Relaxed structures: NpAl3

In NpAl3, one Np atom in 8 was replaced by Ca, Zr or Nb. All runs used one cell of 32 atoms, in which the atoms and the lattice relaxed.

NpAl3 (Pm-3m), spin-polarized, not the ground state, relaxed in r2SCAN:
{"group": "Pm-3m", "cell": {"a": 4.25}, "sites": [["Al", "3c", 0, 0.5, 0.5], ["Np", "1a", 0, 0, 0]]}

Ca substituting for Np in NpAl3 (Pm-3m), 1 in 8, spin-polarized, not the ground state, relaxed in PBEsol:
{"group": "Pm-3m", "cell": {"a": 8.435}, "sites": [["Al", "12i", 0, 0.2511, 0.2511], ["Al", "12j", 0.2499, 0.2499, 0.5], ["Ca", "1a", 0, 0, 0], ["Np", "1b", 0.5, 0.5, 0.5], ["Np", "3c", 0, 0.5, 0.5], ["Np", "3d", 0, 0, 0.5]]}

Ca substituting for Np in NpAl3 (Pm-3m), 1 in 8, spin-polarized, not the ground state, relaxed in LDA:
{"group": "Pm-3m", "cell": {"a": 8.361}, "sites": [["Al", "12i", 0, 0.2509, 0.2509], ["Al", "12j", 0.2499, 0.2499, 0.5], ["Ca", "1a", 0, 0, 0], ["Np", "1b", 0.5, 0.5, 0.5], ["Np", "3c", 0, 0.5, 0.5], ["Np", "3d", 0, 0, 0.5]]}

Ca substituting for Np in NpAl3 (Pm-3m), 1 in 8, spin-polarized, not the ground state, relaxed in r2SCAN:
{"group": "Pm-3m", "cell": {"a": 8.515}, "sites": [["Al", "12i", 0, 0.2517, 0.2517], ["Al", "12j", 0.25, 0.25, 0.5], ["Ca", "1a", 0, 0, 0], ["Np", "1b", 0.5, 0.5, 0.5], ["Np", "3c", 0, 0.5, 0.5], ["Np", "3d", 0, 0, 0.5]]}

Ca substituting for Np in NpAl3 (Pm-3m), 1 in 8, spin-polarized, not the ground state, relaxed in HSE06:
{"group": "Pm-3m", "cell": {"a": 8.519}, "sites": [["Al", "12i", 0, 0.2518, 0.2518], ["Al", "12j", 0.2494, 0.2494, 0.5], ["Ca", "1a", 0, 0, 0], ["Np", "1b", 0.5, 0.5, 0.5], ["Np", "3c", 0, 0.5, 0.5], ["Np", "3d", 0, 0, 0.5]]}

Zr substituting for Np in NpAl3 (Pm-3m), 1 in 8, spin-polarized, not the ground state, relaxed in r2SCAN:
{"group": "Pm-3m", "cell": {"a": 8.461}, "sites": [["Al", "12i", 0, 0.2478, 0.2478], ["Al", "12j", 0.2499, 0.2499, 0.5], ["Np", "1b", 0.5, 0.5, 0.5], ["Np", "3c", 0, 0.5, 0.5], ["Np", "3d", 0, 0, 0.5], ["Zr", "1a", 0, 0, 0]]}

Zr substituting for Np in NpAl3 (Pm-3m), 1 in 8, spin-polarized, not the ground state, relaxed in HSE06:
{"group": "Pm-3m", "cell": {"a": 8.464}, "sites": [["Al", "12i", 0, 0.2478, 0.2478], ["Al", "12j", 0.2492, 0.2492, 0.5], ["Np", "1b", 0.5, 0.5, 0.5], ["Np", "3c", 0, 0.5, 0.5], ["Np", "3d", 0, 0, 0.5], ["Zr", "1a", 0, 0, 0]]}

Nb substituting for Np in NpAl3 (Pm-3m), 1 in 8, spin-polarized, not the ground state, relaxed in PBEsol:
{"group": "Pm-3m", "cell": {"a": 8.354}, "sites": [["Al", "12i", 0, 0.2458, 0.2458], ["Al", "12j", 0.2498, 0.2498, 0.5], ["Nb", "1a", 0, 0, 0], ["Np", "1b", 0.5, 0.5, 0.5], ["Np", "3c", 0, 0.5, 0.5], ["Np", "3d", 0, 0, 0.5]]}

Nb substituting for Np in NpAl3 (Pm-3m), 1 in 8, spin-polarized, not the ground state, relaxed in LDA:
{"group": "Pm-3m", "cell": {"a": 8.284}, "sites": [["Al", "12i", 0, 0.2458, 0.2458], ["Al", "12j", 0.2498, 0.2498, 0.5], ["Nb", "1a", 0, 0, 0], ["Np", "1b", 0.5, 0.5, 0.5], ["Np", "3c", 0, 0.5, 0.5], ["Np", "3d", 0, 0, 0.5]]}

Nb substituting for Np in NpAl3 (Pm-3m), 1 in 8, spin-polarized, not the ground state, relaxed in r2SCAN:
{"group": "Pm-3m", "cell": {"a": 8.429}, "sites": [["Al", "12i", 0, 0.2452, 0.2452], ["Al", "12j", 0.2499, 0.2499, 0.5], ["Nb", "1a", 0, 0, 0], ["Np", "1b", 0.5, 0.5, 0.5], ["Np", "3c", 0, 0.5, 0.5], ["Np", "3d", 0, 0, 0.5]]}

Nb substituting for Np in NpAl3 (Pm-3m), 1 in 8, spin-polarized, not the ground state, relaxed in HSE06:
{"group": "Pm-3m", "cell": {"a": 8.432}, "sites": [["Al", "12i", 0, 0.2452, 0.2452], ["Al", "12j", 0.2488, 0.2488, 0.5], ["Nb", "1a", 0, 0, 0], ["Np", "1b", 0.5, 0.5, 0.5], ["Np", "3c", 0, 0.5, 0.5], ["Np", "3d", 0, 0, 0.5]]}
